Pr2ZrO2 (I4/mmm)

Pr2ZrO2 was derived from La2SnO2 (I4/mmm) by replacing Sn by Zr, then replacing La by Pr.

How was it computed?
The geometry is from PBEsol (VASP, 520 eV cutoff) under symmetry constraints. Values from the hybrid HSE06 (our DFT code) follow a separate relaxation.

Computing times, on virtual CPUs of a shared AMD EPYC server
Method | k-points | One run
PBEsol (VASP) | 10×10×10 | not given
MS1 (VASP) | 10×10×10 | not given
r2SCAN (our DFT code) | 10×10×10 | 76 s on 2 CPUs
HSE06 (our DFT code) | 8×8×8 | 2.5 min on 16 CPUs
One run is the wall time to compute the 5-atom cell from scratch, at fixed geometry with those k-points, plus any analysis of its bands, orbitals and charges, which differs between methods.

A machine-learned potential finds that this structure, once disturbed, distorts and gains at least 135 meV per atom. PBEsol: Without U the 4f levels lie too near the Fermi level. HSE06: An open 4f shell can settle in one of several states, which need not be the lowest. HSE06 tends to make a metal's bands too wide and its moments too large, so a GGA is often nearer to measurement. The density of states is a broadened average over interpolated bands, and can be 20% or more from the value at the Fermi level itself. The spins were started parallel, and another order may lie lower.

Where are the atoms?
The crystal is tetragonal (I4/mmm). Its primitive cell in POSCAR format:
Pr2ZrO2
1.0
-3.8975 0 0
0 3.8975 0
1.9487 -1.9487 -6.8849
O Zr Pr
2 1 2
Direct
0.75 0.25 0.5
0.25 0.75 0.5
0 0 0
0.6644 0.6644 0.3289
0.3356 0.3356 0.6711

What does the calculation predict?
Formation energy (eV/atom): PBEsol gives −1.901
Spin moment per atom (μB): PBEsol gives 1.40, HSE06 gives 1.57
Volume per atom (Å³): PBEsol gives 20.92, HSE06 gives 24.56
Density of states at E_F (states/eV per atom): PBEsol gives 2.92, HSE06 gives 0.25

It has no band gap in PBEsol, and the states at the Fermi level are mainly Pr f. It has none in HSE06 either. MS1 in the program VASP disagrees on the spin moment per atom, giving 0.23 μB. All-electron LDA in the program FLEUR disagrees on the density of states at E_F, giving 4.32 states/eV per atom.

What is known of its stability?
At 0 K, PBEsol in our DFT code finds no imaginary vibration at the zone centre, though the machine-learned potential MACE-MPA-0 finds it unstable, with imaginary vibration in a supercell of 20 atoms (down to 120i cm⁻¹).